Computed properties of Hf2ZrNbO8 (Cmmm)

Hf2ZrNbO8 was derived from Hf2ZrTiO8 (Cmmm; itself made from TiO2 by substitution) by replacing Ti by Nb.

How was it computed?
Structure relaxed by r2SCAN in the program VASP. Relaxed separately: the machine-learned potential MACE-MPA-0.

Computing times, on virtual CPUs of a shared server
Method | k-points | One run
r2SCAN (VASP) | 7×7×5 | not given
r2SCAN (GPAW) | 7×7×5 | 4.5 min on 8 CPUs
LAK (VASP) | 7×7×5 | not given
MACE-MPA-0 | n/a | under 1 s on 1 CPU
One run is the wall time to compute the 12-atom cell from scratch, at fixed geometry with those k-points, plus any analysis of its bands, orbitals and charges, which differs between methods.

What does the calculation predict?
Formation energy (eV/atom): r2SCAN gives −3.530, MACE-MPA-0 gives −3.358
Volume per atom (Å³): r2SCAN gives 12.40, MACE-MPA-0 gives 12.80
Bulk modulus (GPa): MACE-MPA-0 gives 204

It has no band gap in r2SCAN, and the states at the Fermi level are mainly Nb d.

What is known of its stability?
At 0 K, MACE-MPA-0 finds no imaginary vibration in a supercell of 48 atoms.

Where are the atoms?
The crystal is orthorhombic, Cmmm (No. 65), with a = 6.812 Å, b = 6.875 Å, c = 6.355 Å. Its sites are O 4g (0.298, 0, 0), 8n (0, 0.199, 0.243), 4h (0.307, 0, 1/2); Nb 2a (0, 0, 0); Zr 2d (0, 0, 1/2); Hf 4l (0, 1/2, 0.250).